Relaxed structures: C2Cl2FNS

Biaxial strain was applied to C2Cl2FNS in the (001) plane. Positive strain is tensile. The atoms and the rest of the lattice relaxed, so that the only stress is the imposed one.

C2Cl2FNS (P212121), relaxed in HSE06+D3 (VASP):
{"group": "P2_12_12_1", "cell": {"a": 5.974, "b": 8.436, "c": 11.61}, "sites": [["C", "4a", 0.017, 0.0699, 0.5269], ["C", "4a", 0.1794, 0.3483, 0.8471], ["Cl", "4a", 0.0039, 0.3909, 0.7312], ["Cl", "4a", 0.0592, 0.7194, 0.3003], ["F", "4a", 0.0807, 0.2348, 0.912], ["N", "4a", 0.1946, 0.1076, 0.4977], ["S", "4a", 0.2444, 0.5218, 0.9351]]}

C2Cl2FNS (P212121), relaxed in rVV10 (our DFT code):
{"group": "P2_12_12_1", "cell": {"a": 5.824, "b": 8.166, "c": 11.336}, "sites": [["C", "4a", 0.0199, 0.0724, 0.525], ["C", "4a", 0.1867, 0.3409, 0.8466], ["Cl", "4a", 0.0046, 0.3849, 0.7247], ["Cl", "4a", 0.0396, 0.7313, 0.2985], ["F", "4a", 0.083, 0.2235, 0.9141], ["N", "4a", 0.2056, 0.1097, 0.4963], ["S", "4a", 0.2469, 0.4748, 0.4373]]}

C2Cl2FNS (P212121), relaxed in r2SCAN+D3(BJ) (our DFT code):
{"group": "P2_12_12_1", "cell": {"a": 5.895, "b": 8.184, "c": 11.442}, "sites": [["C", "4a", 0.0181, 0.0728, 0.5264], ["C", "4a", 0.1817, 0.3428, 0.8475], ["Cl", "4a", 0.0027, 0.3862, 0.7282], ["Cl", "4a", 0.051, 0.7286, 0.2996], ["F", "4a", 0.0817, 0.2283, 0.9138], ["N", "4a", 0.2001, 0.1091, 0.4979], ["S", "4a", 0.2484, 0.5255, 0.9356]]}

C2Cl2FNS (P212121), relaxed in r2SCAN+rVV10 (our DFT code):
{"group": "P2_12_12_1", "cell": {"a": 5.852, "b": 8.098, "c": 11.373}, "sites": [["C", "4a", 0.0189, 0.0727, 0.5262], ["C", "4a", 0.1825, 0.3406, 0.8477], ["Cl", "4a", 0.0034, 0.3853, 0.7272], ["Cl", "4a", 0.0484, 0.7329, 0.2999], ["F", "4a", 0.0804, 0.2254, 0.9143], ["N", "4a", 0.2029, 0.109, 0.4983], ["S", "4a", 0.2498, 0.4748, 0.4363]]}

C2Cl2FNS (P212121), +1.2% biaxial strain in the (001) plane, relaxed in HSE06+D3 (VASP):
{"group": "P2_12_12_1", "cell": {"a": 6.051, "b": 8.538, "c": 11.506}, "sites": [["C", "4a", 0.0178, 0.0711, 0.5265], ["C", "4a", 0.1758, 0.3512, 0.8471], ["Cl", "4a", 0.0008, 0.8916, 0.7687], ["Cl", "4a", 0.0663, 0.7143, 0.2984], ["F", "4a", 0.0816, 0.2386, 0.9135], ["N", "4a", 0.1933, 0.1084, 0.4973], ["S", "4a", 0.2402, 0.5233, 0.9351]]}

C2Cl2FNS (P212121), +1.2% biaxial strain in the (001) plane, relaxed in rVV10 (our DFT code):
{"group": "P2_12_12_1", "cell": {"a": 5.897, "b": 8.26, "c": 11.189}, "sites": [["C", "4a", 0.0205, 0.0723, 0.5242], ["C", "4a", 0.1847, 0.342, 0.8469], ["Cl", "4a", 0.0006, 0.8832, 0.7746], ["Cl", "4a", 0.0448, 0.726, 0.2957], ["F", "4a", 0.088, 0.2245, 0.9163], ["N", "4a", 0.2043, 0.1097, 0.4963], ["S", "4a", 0.2493, 0.525, 0.9383]]}

C2Cl2FNS (P212121), +1.2% biaxial strain in the (001) plane, relaxed in r2SCAN+D3(BJ) (our DFT code):
{"group": "P2_12_12_1", "cell": {"a": 5.967, "b": 8.279, "c": 11.314}, "sites": [["C", "4a", 0.0182, 0.073, 0.5257], ["C", "4a", 0.1792, 0.3441, 0.8478], ["Cl", "4a", 0.0026, 0.8851, 0.7712], ["Cl", "4a", 0.0569, 0.724, 0.297], ["F", "4a", 0.0851, 0.23, 0.9158], ["N", "4a", 0.198, 0.1097, 0.4973], ["S", "4a", 0.2451, 0.5255, 0.9361]]}

C2Cl2FNS (P212121), +1.2% biaxial strain in the (001) plane, relaxed in r2SCAN+rVV10 (our DFT code):
{"group": "P2_12_12_1", "cell": {"a": 5.923, "b": 8.196, "c": 11.23}, "sites": [["C", "4a", 0.0178, 0.0729, 0.5253], ["C", "4a", 0.1803, 0.3416, 0.848], ["Cl", "4a", 0.0026, 0.8837, 0.7719], ["Cl", "4a", 0.0545, 0.7285, 0.2967], ["F", "4a", 0.0846, 0.2268, 0.9167], ["N", "4a", 0.1995, 0.1097, 0.4974], ["S", "4a", 0.2478, 0.5248, 0.9368]]}

C2Cl2FNS (P212121), +2.4% biaxial strain in the (001) plane, relaxed in HSE06+D3 (VASP):
{"group": "P2_12_12_1", "cell": {"a": 6.123, "b": 8.639, "c": 11.383}, "sites": [["C", "4a", 0.0185, 0.0705, 0.5258], ["C", "4a", 0.172, 0.3513, 0.8474], ["Cl", "4a", 0.0061, 0.8895, 0.7684], ["Cl", "4a", 0.0737, 0.7123, 0.2965], ["F", "4a", 0.0821, 0.2398, 0.9156], ["N", "4a", 0.1917, 0.1083, 0.4965], ["S", "4a", 0.2361, 0.5222, 0.9354]]}

C2Cl2FNS (P212121), +2.4% biaxial strain in the (001) plane, relaxed in rVV10 (our DFT code):
{"group": "P2_12_12_1", "cell": {"a": 5.967, "b": 8.358, "c": 11.064}, "sites": [["C", "4a", 0.0235, 0.0725, 0.524], ["C", "4a", 0.1814, 0.3435, 0.8474], ["Cl", "4a", 0.0059, 0.882, 0.7741], ["Cl", "4a", 0.0509, 0.7205, 0.2937], ["F", "4a", 0.0906, 0.2261, 0.9183], ["N", "4a", 0.2056, 0.1102, 0.4971], ["S", "4a", 0.2436, 0.5251, 0.9395]]}

C2Cl2FNS (P212121), +2.4% biaxial strain in the (001) plane, relaxed in r2SCAN+D3(BJ) (our DFT code):
{"group": "P2_12_12_1", "cell": {"a": 6.037, "b": 8.377, "c": 11.199}, "sites": [["C", "4a", 0.0177, 0.0729, 0.525], ["C", "4a", 0.1773, 0.3451, 0.848], ["Cl", "4a", 0.0066, 0.8836, 0.7705], ["Cl", "4a", 0.0622, 0.7202, 0.2947], ["F", "4a", 0.0885, 0.2316, 0.9178], ["N", "4a", 0.1953, 0.1098, 0.4967], ["S", "4a", 0.2423, 0.5252, 0.9365]]}

C2Cl2FNS (P212121), +2.4% biaxial strain in the (001) plane, relaxed in r2SCAN+rVV10 (our DFT code):
{"group": "P2_12_12_1", "cell": {"a": 5.993, "b": 8.293, "c": 11.107}, "sites": [["C", "4a", 0.0174, 0.0732, 0.5246], ["C", "4a", 0.1778, 0.3425, 0.8484], ["Cl", "4a", 0.0079, 0.8822, 0.7709], ["Cl", "4a", 0.0607, 0.7247, 0.2941], ["F", "4a", 0.0877, 0.2284, 0.919], ["N", "4a", 0.1968, 0.1106, 0.4969], ["S", "4a", 0.2448, 0.5245, 0.9373]]}

C2Cl2FNS (P212121), +3.6% biaxial strain in the (001) plane, relaxed in HSE06+D3 (VASP):
{"group": "P2_12_12_1", "cell": {"a": 6.195, "b": 8.74, "c": 11.281}, "sites": [["C", "4a", 0.0229, 0.0709, 0.526], ["C", "4a", 0.1682, 0.3538, 0.8474], ["Cl", "4a", 0.0096, 0.8897, 0.7689], ["Cl", "4a", 0.0796, 0.7068, 0.2956], ["F", "4a", 0.0822, 0.2429, 0.9166], ["N", "4a", 0.1945, 0.1084, 0.4972], ["S", "4a", 0.2294, 0.5235, 0.9358]]}

C2Cl2FNS (P212121), +3.6% biaxial strain in the (001) plane, relaxed in rVV10 (our DFT code):
{"group": "P2_12_12_1", "cell": {"a": 6.036, "b": 8.456, "c": 10.947}, "sites": [["C", "4a", 0.0253, 0.0729, 0.5237], ["C", "4a", 0.179, 0.3451, 0.8479], ["Cl", "4a", 0.0099, 0.8809, 0.7735], ["Cl", "4a", 0.0561, 0.7152, 0.2919], ["F", "4a", 0.0938, 0.2281, 0.9202], ["N", "4a", 0.2054, 0.1108, 0.4975], ["S", "4a", 0.2391, 0.5255, 0.9404]]}

C2Cl2FNS (P212121), +3.6% biaxial strain in the (001) plane, relaxed in r2SCAN+D3(BJ) (our DFT code):
{"group": "P2_12_12_1", "cell": {"a": 6.108, "b": 8.475, "c": 11.087}, "sites": [["C", "4a", 0.0194, 0.0737, 0.5247], ["C", "4a", 0.1743, 0.347, 0.8484], ["Cl", "4a", 0.0114, 0.8829, 0.7699], ["Cl", "4a", 0.0683, 0.7152, 0.2929], ["F", "4a", 0.0906, 0.2341, 0.9198], ["N", "4a", 0.1949, 0.111, 0.4967], ["S", "4a", 0.2378, 0.526, 0.937]]}

C2Cl2FNS (P212121), +3.6% biaxial strain in the (001) plane, relaxed in r2SCAN+rVV10 (our DFT code):
{"group": "P2_12_12_1", "cell": {"a": 6.064, "b": 8.39, "c": 10.99}, "sites": [["C", "4a", 0.0184, 0.0735, 0.5242], ["C", "4a", 0.1738, 0.3433, 0.8487], ["Cl", "4a", 0.0133, 0.8809, 0.7704], ["Cl", "4a", 0.0682, 0.7217, 0.2922], ["F", "4a", 0.0882, 0.2301, 0.921], ["N", "4a", 0.1956, 0.1117, 0.4968], ["S", "4a", 0.2405, 0.5239, 0.9377]]}

C2Cl2FNS (P212121), +3.6% biaxial strain in the (001) plane, other dimensions held, relaxed in HSE06+D3 (VASP):
{"group": "P2_12_12_1", "cell": {"a": 6.195, "b": 8.74, "c": 11.609}, "sites": [["C", "4a", 0.025, 0.0717, 0.5273], ["C", "4a", 0.1673, 0.3562, 0.848], ["Cl", "4a", 0.007, 0.8931, 0.7666], ["Cl", "4a", 0.0795, 0.705, 0.2994], ["F", "4a", 0.0786, 0.2453, 0.9142], ["N", "4a", 0.1963, 0.1085, 0.4984], ["S", "4a", 0.2274, 0.5254, 0.9349]]}

C2Cl2FNS (P212121), +3.6% biaxial strain in the (001) plane, other dimensions held, relaxed in rVV10 (our DFT code):
{"group": "P2_12_12_1", "cell": {"a": 6.036, "b": 8.456, "c": 11.339}, "sites": [["C", "4a", 0.0284, 0.0743, 0.5254], ["C", "4a", 0.1759, 0.3486, 0.8476], ["Cl", "4a", 0.0067, 0.8859, 0.7724], ["Cl", "4a", 0.0576, 0.7138, 0.2969], ["F", "4a", 0.0853, 0.2324, 0.9162], ["N", "4a", 0.2077, 0.1113, 0.4975], ["S", "4a", 0.2356, 0.5283, 0.9379]]}

C2Cl2FNS (P212121), +3.6% biaxial strain in the (001) plane, other dimensions held, relaxed in r2SCAN+D3(BJ) (our DFT code):
{"group": "P2_12_12_1", "cell": {"a": 6.108, "b": 8.475, "c": 11.441}, "sites": [["C", "4a", 0.0252, 0.0739, 0.5267], ["C", "4a", 0.1719, 0.3501, 0.8484], ["Cl", "4a", 0.0074, 0.8872, 0.7691], ["Cl", "4a", 0.0683, 0.7126, 0.2981], ["F", "4a", 0.0837, 0.2371, 0.9158], ["N", "4a", 0.2008, 0.1098, 0.4986], ["S", "4a", 0.2326, 0.5282, 0.9358]]}

C2Cl2FNS (P212121), +3.6% biaxial strain in the (001) plane, other dimensions held, relaxed in r2SCAN+rVV10 (our DFT code):
{"group": "P2_12_12_1", "cell": {"a": 6.064, "b": 8.39, "c": 11.371}, "sites": [["C", "4a", 0.0225, 0.0743, 0.5264], ["C", "4a", 0.1732, 0.3473, 0.8483], ["Cl", "4a", 0.0075, 0.886, 0.7697], ["Cl", "4a", 0.0662, 0.7181, 0.2972], ["F", "4a", 0.0832, 0.2341, 0.9164], ["N", "4a", 0.1995, 0.1107, 0.4983], ["S", "4a", 0.237, 0.5272, 0.9358]]}
